Relaxed structures: Sb2S3

In Sb2S3, every Sb atom was replaced by P, As or Bi. Each began in the structure of Sb2S3, and the atoms and the lattice relaxed within its symmetry.

Sb2S3 (Pnma), relaxed in r2SCAN+D3(BJ):
{"group": "Pnma", "cell": {"a": 11.458, "b": 3.837, "c": 11.195}, "sites": [["S", "4c", 0.0495, 0.25, 0.3775], ["S", "4c", 0.1239, 0.75, 0.939], ["S", "4c", 0.2048, 0.25, 0.6907], ["Sb", "4c", 0.029, 0.25, 0.8265], ["Sb", "4c", 0.1476, 0.75, 0.5347]]}

P2S3 (Pnma), unstable to distortion according to a learned potential, relaxed in r2SCAN+D3(BJ):
{"group": "Pnma", "cell": {"a": 10.903, "b": 3.333, "c": 11.237}, "sites": [["P", "4c", 0.0596, 0.75, 0.3245], ["P", "4c", 0.1231, 0.25, 0.0433], ["S", "4c", 0.0593, 0.75, 0.8934], ["S", "4c", 0.1347, 0.25, 0.4311], ["S", "4c", 0.1933, 0.75, 0.1859]]}

As2S3 (Pnma), held on the lattice of Sb2S3, relaxed in rVV10:
{"group": "Pnma", "cell": {"a": 11.518, "b": 3.925, "c": 11.273}, "sites": [["As", "4c", 0.0502, 0.25, 0.8181], ["As", "4c", 0.1285, 0.75, 0.5393], ["S", "4c", 0.054, 0.25, 0.3811], ["S", "4c", 0.1228, 0.75, 0.9271], ["S", "4c", 0.1998, 0.25, 0.6783]]}
